Relaxed structures: Mg2B2O5

The amount of Ga in Mg2B2O5 was varied, by putting it in place of one Mg atom (site 2 of 2) in cells of 36 and 18 atoms. In each cell the atoms and the lattice relaxed.

Mg2B2O5 (P-1), relaxed in PBE (VASP):
{"group": "P-1", "cell": {"a": 3.155, "b": 6.213, "c": 9.3, "alpha": 104.59, "beta": 90.64, "gamma": 91.88}, "sites": [["B", "2i", 0.1616, 0.1202, 0.331], ["B", "2i", 0.2006, 0.6819, 0.8565], ["Mg", "2i", 0.2326, 0.2109, 0.8556], ["Mg", "2i", 0.2655, 0.6276, 0.3974], ["O", "2i", 0.0689, 0.8621, 0.7993], ["O", "2i", 0.2356, 0.3041, 0.4468], ["O", "2i", 0.2421, 0.477, 0.7584], ["O", "2i", 0.2678, 0.7253, 0.0048], ["O", "2i", 0.2722, 0.9062, 0.3192]]}

Ga substituting for Mg (site 2 of 2) in Mg2B2O5 (P-1), 12.5% Ga, spin-polarized, relaxed in PBE (VASP):
36
Lattice="-0.1962 -0.0398 6.3725 -6.1444 0.0326 -3.1982 2.4705 -9.0674 -3.0111" pbc="T T T"
B -2.11 -7.736 -3.684
O -3.38 -7.224 -3.287
B -3.813 -6.097 -2.515
Mg -4.52 -1.252 -2.424
O -2.629 -2.123 -2.313
O 0.714 -9.013 -2.168
O 1.116 -6.194 -2.209
Mg -0.808 -5.466 -2.219
O -2.931 -5.096 -2.205
O -4.499 -0.004 -0.866
Mg -2.957 -3.592 -0.787
O -4.862 -2.833 -0.845
Mg 0.745 -7.769 -0.595
O -1.141 -6.896 -0.622
O -0.807 -4.044 -0.65
B -2.192 -7.779 -0.494
B 0.008 -2.97 -0.45
O -3.477 -7.289 -0.099
O -0.413 -1.818 0.287
B -3.921 -6.11 0.584
B -1.683 -1.279 0.648
O -3.037 -5.068 0.745
O -2.753 -2.146 0.739
Mg -4.629 -1.267 0.732
O 0.658 -9.044 1.011
O 1.004 -6.223 0.987
Mg -0.905 -5.489 0.959
O -5.032 -2.799 2.311
O -4.572 -0.047 2.324
Ga -3.125 -3.639 2.389
O -0.797 -4.138 2.545
Mg 0.622 -7.8 2.586
O -1.252 -6.9 2.552
B -0.02 -3.028 2.724
O -0.513 -1.857 3.401
B -1.753 -1.315 3.846
